Relaxed structures: Ca2SiO4

The crystal structure of Ca2SiO4 was changed from Pnma to I4/mmm, P63mc or P-3m1. The composition was held, and the atoms and the lattice relaxed within each structure's symmetry.

Ca2SiO4 (P63mc), unstable to distortion according to a learned potential, relaxed in r2SCAN (VASP):
{"group": "P6_3mc", "cell": {"a": 5.452, "c": 7.513}, "sites": [["Ca", "2a", 0, 0, 0.0519], ["Ca", "2b", "1/3", "2/3", 0.8214], ["O", "2b", "1/3", "2/3", 0.5524], ["O", "6c", 0.1688, 0.3377, 0.2772], ["Si", "2b", "1/3", "2/3", 0.3388]]}

Ca2SiO4 (P-3m1), unstable to distortion according to a learned potential, relaxed in r2SCAN (VASP):
{"group": "P-3m1", "cell": {"a": 5.571, "c": 6.773}, "sites": [["Ca", "1a", 0, 0, 0], ["Ca", "1b", 0, 0, 0.5], ["Ca", "2d", "1/3", "2/3", 0.6529], ["O", "2d", "1/3", "2/3", 0.9625], ["O", "6i", 0.1777, 0.3553, 0.2929], ["Si", "2d", "1/3", "2/3", 0.1971]]}
